Relaxed structures: In5N2Sb3

Hydrostatic pressure was applied to In5N2Sb3. The atoms and the lattice relaxed at each pressure.

In5N2Sb3 (Imm2), unstable to distortion according to a learned potential, relaxed in r2SCAN (VASP):
{"group": "Imm2", "cell": {"a": 3.418, "b": 24.51, "c": 5.633}, "sites": [["In", "2b", 0, 0.5, 0.888], ["In", "4d", 0, 0.1245, 0.8863], ["In", "4d", 0, 0.2742, 0.6913], ["N", "4d", 0, 0.2142, 0.9648], ["Sb", "2a", 0, 0, 0.9096], ["Sb", "4d", 0, 0.379, 0.9338]]}

In5N2Sb3 (Imm2), unstable to distortion according to a learned potential, relaxed in PBEsol (VASP):
{"group": "Imm2", "cell": {"a": 3.379, "b": 24.5, "c": 5.553}, "sites": [["In", "2b", 0, 0.5, 0.89], ["In", "4d", 0, 0.1234, 0.8936], ["In", "4d", 0, 0.2742, 0.6922], ["N", "4d", 0, 0.2133, 0.9626], ["Sb", "2a", 0, 0, 0.9038], ["Sb", "4d", 0, 0.3797, 0.9297]]}

In5N2Sb3 (Imm2), at 1 GPa, relaxed in r2SCAN (VASP):
{"group": "Imm2", "cell": {"a": 3.396, "b": 24.457, "c": 5.589}, "sites": [["In", "2b", 0, 0.5, 0.8909], ["In", "4d", 0, 0.1239, 0.8883], ["In", "4d", 0, 0.2743, 0.6915], ["N", "4d", 0, 0.2137, 0.9634], ["Sb", "2a", 0, 0, 0.9086], ["Sb", "4d", 0, 0.3793, 0.9321]]}

In5N2Sb3 (Imm2), at 1 GPa, relaxed in PBEsol (VASP):
{"group": "Imm2", "cell": {"a": 3.358, "b": 24.438, "c": 5.514}, "sites": [["In", "2b", 0, 0.5, 0.892], ["In", "4d", 0, 0.123, 0.8947], ["In", "4d", 0, 0.2743, 0.6927], ["N", "4d", 0, 0.2128, 0.9612], ["Sb", "2a", 0, 0, 0.9035], ["Sb", "4d", 0, 0.3799, 0.9286]]}

In5N2Sb3 (Imm2), at 2 GPa, relaxed in r2SCAN (VASP):
{"group": "Imm2", "cell": {"a": 3.376, "b": 24.405, "c": 5.549}, "sites": [["In", "2b", 0, 0.5, 0.1069], ["In", "4d", 0, 0.1234, 0.1099], ["In", "4d", 0, 0.2743, 0.3082], ["N", "4d", 0, 0.2133, 0.038], ["Sb", "2a", 0, 0, 0.092], ["Sb", "4d", 0, 0.3795, 0.0694]]}

In5N2Sb3 (Imm2), at 2 GPa, relaxed in PBEsol (VASP):
{"group": "Imm2", "cell": {"a": 3.339, "b": 24.374, "c": 5.48}, "sites": [["In", "2b", 0, 0.5, 0.8932], ["In", "4d", 0, 0.1225, 0.8958], ["In", "4d", 0, 0.2743, 0.6932], ["N", "4d", 0, 0.2123, 0.9599], ["Sb", "2a", 0, 0, 0.9033], ["Sb", "4d", 0, 0.3801, 0.9278]]}

In5N2Sb3 (Imm2), at 3 GPa, relaxed in r2SCAN (VASP):
{"group": "Imm2", "cell": {"a": 3.358, "b": 24.354, "c": 5.514}, "sites": [["In", "2b", 0, 0.5, 0.1052], ["In", "4d", 0, 0.123, 0.1084], ["In", "4d", 0, 0.2744, 0.3078], ["N", "4d", 0, 0.2128, 0.0393], ["Sb", "2a", 0, 0, 0.0925], ["Sb", "4d", 0, 0.3797, 0.0706]]}

In5N2Sb3 (Imm2), at 3 GPa, relaxed in PBEsol (VASP):
{"group": "Imm2", "cell": {"a": 3.321, "b": 24.314, "c": 5.449}, "sites": [["In", "2b", 0, 0.5, 0.8942], ["In", "4d", 0, 0.1221, 0.8967], ["In", "4d", 0, 0.2744, 0.6938], ["N", "4d", 0, 0.2119, 0.9587], ["Sb", "2a", 0, 0, 0.9032], ["Sb", "4d", 0, 0.3802, 0.9272]]}
